Relaxed structures: LiSrP

In LiSrP, every P atom was replaced by As or Sb. Each began in the structure of LiSrP, and the atoms and the lattice relaxed within its symmetry.

LiSrP (P4/nmm), relaxed in HSE06 (our DFT code):
{"group": "P4/nmm", "origin": 2, "cell": {"a": 4.357, "c": 6.827}, "sites": [["Li", "2a", 0.25, 0.75, 0], ["P", "2c", 0.25, 0.25, 0.2167], ["Sr", "2c", 0.25, 0.25, 0.6789]]}

LiSrP (P4/nmm), relaxed in PBEsol (GPAW):
{"group": "P4/nmm", "origin": 2, "cell": {"a": 4.33, "c": 6.816}, "sites": [["Li", "2a", 0.25, 0.75, 0], ["P", "2c", 0.25, 0.25, 0.2183], ["Sr", "2c", 0.25, 0.25, 0.6767]]}

LiSrP (P4/nmm), relaxed in GAM (VASP):
{"group": "P4/nmm", "origin": 2, "cell": {"a": 4.387, "c": 6.9}, "sites": [["Li", "2a", 0.25, 0.75, 0], ["P", "2c", 0.25, 0.25, 0.2194], ["Sr", "2c", 0.25, 0.25, 0.6786]]}

LiSrP (P4/nmm), relaxed in LDA (Quantum ESPRESSO):
{"group": "P4/nmm", "origin": 2, "cell": {"a": 4.274, "c": 6.67}, "sites": [["Li", "2a", 0.25, 0.75, 0], ["P", "2c", 0.25, 0.25, 0.2156], ["Sr", "2c", 0.25, 0.25, 0.6784]]}

LiSrP (P4/nmm), relaxed in r2SCAN+SOC (our DFT code):
{"group": "P4/nmm", "origin": 2, "cell": {"a": 4.37, "c": 6.835}, "sites": [["Li", "2a", 0.25, 0.75, 0], ["P", "2c", 0.25, 0.25, 0.2171], ["Sr", "2c", 0.25, 0.25, 0.6784]]}

LiSrP (P4/nmm), relaxed in HISS+SOC (our DFT code):
{"group": "P4/nmm", "origin": 2, "cell": {"a": 4.352, "c": 6.819}, "sites": [["Li", "2a", 0.25, 0.75, 0], ["P", "2c", 0.25, 0.25, 0.2174], ["Sr", "2c", 0.25, 0.25, 0.679]]}

LiSrAs (P4/nmm), relaxed in HSE06 (our DFT code):
{"group": "P4/nmm", "origin": 2, "cell": {"a": 4.467, "c": 7.003}, "sites": [["As", "2c", 0.25, 0.25, 0.2185], ["Li", "2a", 0.25, 0.75, 0], ["Sr", "2c", 0.25, 0.25, 0.6789]]}

LiSrAs (P4/nmm), relaxed in PBEsol (GPAW):
{"group": "P4/nmm", "origin": 2, "cell": {"a": 4.436, "c": 6.988}, "sites": [["As", "2c", 0.25, 0.25, 0.2203], ["Li", "2a", 0.25, 0.75, 0], ["Sr", "2c", 0.25, 0.25, 0.6768]]}

LiSrAs (P4/nmm), relaxed in GAM (VASP):
{"group": "P4/nmm", "origin": 2, "cell": {"a": 4.567, "c": 7.151}, "sites": [["As", "2c", 0.25, 0.25, 0.2226], ["Li", "2a", 0.25, 0.75, 0], ["Sr", "2c", 0.25, 0.25, 0.6803]]}

LiSrAs (P4/nmm), relaxed in LDA (Quantum ESPRESSO):
{"group": "P4/nmm", "origin": 2, "cell": {"a": 4.376, "c": 6.831}, "sites": [["As", "2c", 0.25, 0.25, 0.2179], ["Li", "2a", 0.25, 0.75, 0], ["Sr", "2c", 0.25, 0.25, 0.6785]]}

LiSrAs (P4/nmm), relaxed in r2SCAN+SOC (our DFT code):
{"group": "P4/nmm", "origin": 2, "cell": {"a": 4.473, "c": 7.002}, "sites": [["As", "2c", 0.25, 0.25, 0.219], ["Li", "2a", 0.25, 0.75, 0], ["Sr", "2c", 0.25, 0.25, 0.6783]]}

LiSrAs (P4/nmm), relaxed in HISS+SOC (our DFT code):
{"group": "P4/nmm", "origin": 2, "cell": {"a": 4.461, "c": 6.997}, "sites": [["As", "2c", 0.25, 0.25, 0.2193], ["Li", "2a", 0.25, 0.75, 0], ["Sr", "2c", 0.25, 0.25, 0.6789]]}

LiSrSb (P4/nmm), relaxed in HSE06 (our DFT code):
{"group": "P4/nmm", "origin": 2, "cell": {"a": 4.744, "c": 7.385}, "sites": [["Li", "2a", 0.25, 0.75, 0], ["Sb", "2c", 0.25, 0.25, 0.2209], ["Sr", "2c", 0.25, 0.25, 0.6812]]}

LiSrSb (P4/nmm), relaxed in GAM (VASP):
{"group": "P4/nmm", "origin": 2, "cell": {"a": 4.865, "c": 7.451}, "sites": [["Li", "2a", 0.25, 0.75, 0], ["Sb", "2c", 0.25, 0.25, 0.2247], ["Sr", "2c", 0.25, 0.25, 0.6897]]}

LiSrSb (P4/nmm), relaxed in LDA (Quantum ESPRESSO):
{"group": "P4/nmm", "origin": 2, "cell": {"a": 4.641, "c": 7.183}, "sites": [["Li", "2a", 0.25, 0.75, 0], ["Sb", "2c", 0.25, 0.25, 0.2206], ["Sr", "2c", 0.25, 0.25, 0.6819]]}

LiSrSb (P4/nmm), relaxed in r2SCAN+SOC (our DFT code):
{"group": "P4/nmm", "origin": 2, "cell": {"a": 4.754, "c": 7.398}, "sites": [["Li", "2a", 0.25, 0.75, 0], ["Sb", "2c", 0.25, 0.25, 0.2217], ["Sr", "2c", 0.25, 0.25, 0.6807]]}

LiSrSb (P4/nmm), relaxed in HISS+SOC (our DFT code):
{"group": "P4/nmm", "origin": 2, "cell": {"a": 4.741, "c": 7.398}, "sites": [["Li", "2a", 0.25, 0.75, 0], ["Sb", "2c", 0.25, 0.25, 0.2217], ["Sr", "2c", 0.25, 0.25, 0.6808]]}

LiSrAs (P4/nmm), held on the lattice of LiSrP, relaxed in HSE06 (our DFT code):
{"group": "P4/nmm", "origin": 2, "cell": {"a": 4.357, "c": 6.828}, "sites": [["As", "2c", 0.25, 0.25, 0.217], ["Li", "2a", 0.25, 0.75, 0], ["Sr", "2c", 0.25, 0.25, 0.679]]}

LiSrAs (P4/nmm), held on the lattice of LiSrP, relaxed in PBEsol (GPAW):
{"group": "P4/nmm", "origin": 2, "cell": {"a": 4.33, "c": 6.816}, "sites": [["As", "2c", 0.25, 0.25, 0.2187], ["Li", "2a", 0.25, 0.75, 0], ["Sr", "2c", 0.25, 0.25, 0.677]]}

LiSrAs (P4/nmm), held on the lattice of LiSrP, relaxed in GAM (VASP):
{"group": "P4/nmm", "origin": 2, "cell": {"a": 4.387, "c": 6.9}, "sites": [["As", "2c", 0.25, 0.25, 0.2198], ["Li", "2a", 0.25, 0.75, 0], ["Sr", "2c", 0.25, 0.25, 0.6807]]}

LiSrAs (P4/nmm), held on the lattice of LiSrP, relaxed in LDA (Quantum ESPRESSO):
{"group": "P4/nmm", "origin": 2, "cell": {"a": 4.274, "c": 6.67}, "sites": [["As", "2c", 0.25, 0.25, 0.2162], ["Li", "2a", 0.25, 0.75, 0], ["Sr", "2c", 0.25, 0.25, 0.6784]]}

LiSrAs (P4/nmm), held on the lattice of LiSrP, relaxed in r2SCAN+SOC (our DFT code):
{"group": "P4/nmm", "origin": 2, "cell": {"a": 4.37, "c": 6.835}, "sites": [["As", "2c", 0.25, 0.25, 0.2175], ["Li", "2a", 0.25, 0.75, 0], ["Sr", "2c", 0.25, 0.25, 0.6786]]}

LiSrAs (P4/nmm), held on the lattice of LiSrP, relaxed in HISS+SOC (our DFT code):
{"group": "P4/nmm", "origin": 2, "cell": {"a": 4.352, "c": 6.819}, "sites": [["As", "2c", 0.25, 0.25, 0.2177], ["Li", "2a", 0.25, 0.75, 0], ["Sr", "2c", 0.25, 0.25, 0.6792]]}
